Computed properties of Ca2PdAu (Amm2)

This crystal was modelled from Ca2PtAu (Amm2) by replacing Pt by Pd.

We optimised the atoms and lattice with plane-wave r2SCAN in our DFT code, keeping the symmetry. For comparison we relaxed it with PBEsol (our DFT code).

Computing times, on virtual CPUs of a shared AMD EPYC server
Method | k-points | One run
r2SCAN (our DFT code) | 9×11×11 | 2.2 min on 1 CPU
PBEsol (our DFT code) | 9×11×11 | 68 s on 1 CPU
rSCAN (VASP) | 9×11×11 | not given
HSE06 (our DFT code) | 7×9×9 | 96 s on 6 CPUs
HSEsol+SOC (our DFT code) | 7×9×9 | 3.2 min on 16 CPUs
One run is the wall time to compute the 4-atom cell from scratch, at fixed geometry with those k-points, plus any analysis of its bands, orbitals and charges, which differs between methods.

The plasma energy is the unscreened one, from the bands' slopes on the Fermi surface, which was sampled on a fine grid of its own, and not on the k-mesh. It is not the plasmon's energy, which is shifted by transitions between bands. Among metals that have been measured, Drude fits to optical data mostly come within 10% of such values for simple and noble metals. They are up to about 40% lower for transition metals and their compounds, and lower still for strongly correlated ones. The mean over directions is a root mean square. Spin-orbit coupling can matter with Au: in tests on metals with 5d elements, it lowered the plasma energy by 5% typically and 17% at most. The resistivity is only the part that phonons cause in a perfect, ordered crystal, by the Boltzmann equation with harmonic phonons and no thermal expansion. In tests, half of 74 compounds measured 1.1 to 2 times r2SCAN's value, or 1.2 to 2.1 times PBEsol's, in part from their defects. A quarter measured more, carbides often several times as much, and a few about a third less than was computed. Spin-orbit coupling is left out, and can matter with Au: in tests with Ta, W, Re, Ir and Pt, leaving it out put the resistivity 4 to 36% low. The mean over directions is the inverse of the mean conductivity, and is near a polycrystal's value.

Property | Method and value
Formation energy (eV/atom) | r2SCAN gives −0.788, PBEsol gives −0.713
Volume per atom (Å³) | r2SCAN gives 24.28, PBEsol gives 23.57
Resistivity from phonons at 300 K (mean over directions), in μΩ cm | r2SCAN gives 9.52, PBEsol gives 9.81
Drude plasma energy (mean over directions), in eV | r2SCAN gives 4.31, PBEsol gives 4.32

It has no band gap in r2SCAN. It has none in HSE06 or HSEsol+SOC either.

At 0 K, r2SCAN finds no imaginary vibration in a supercell of 192 atoms.

The crystal is orthorhombic (Amm2). Its primitive cell in POSCAR format:
Ca2PdAu
1.0
4.428 0 0
0 2.0105 5.4539
0 -2.0105 5.4539
Ca Pd Au
2 1 1
Direct
0 0.9995 0.9995
0.5 0.7188 0.7188
0 0.2811 0.2811
0.5 0.437 0.437